Relaxed structures: Co2NiSi6

In Co2NiSi6, every Co atom was replaced by Ti, Ru or Pd. Each began in the structure of Co2NiSi6, and the atoms and the lattice relaxed within its symmetry.

Ti2NiSi6 (Immm), unstable to distortion according to a learned potential, relaxed in PBEsol (Quantum ESPRESSO):
{"group": "Immm", "cell": {"a": 3.459, "b": 7.264, "c": 10.754}, "sites": [["Ni", "2c", 0, 0, 0.5], ["Si", "4g", 0, 0.2811, 0], ["Si", "8l", 0, 0.2322, 0.3325], ["Ti", "4i", 0, 0, 0.1437]]}

Ru2NiSi6 (Immm), relaxed in PBEsol (Quantum ESPRESSO):
{"group": "Immm", "cell": {"a": 3.808, "b": 5.992, "c": 11.017}, "sites": [["Ni", "2c", 0, 0, 0.5], ["Ru", "4i", 0, 0, 0.147], ["Si", "4g", 0, 0.2909, 0], ["Si", "8l", 0, 0.2371, 0.3312]]}

Ti2NiSi6 (Immm), held on the lattice of Co2NiSi6, relaxed in PBEsol (Quantum ESPRESSO):
{"group": "Immm", "cell": {"a": 3.76, "b": 5.334, "c": 11.293}, "sites": [["Ni", "2c", 0, 0, 0.5], ["Si", "4g", 0, 0.2425, 0], ["Si", "8l", 0, 0.2747, 0.3643], ["Ti", "4i", 0, 0, 0.1993]]}
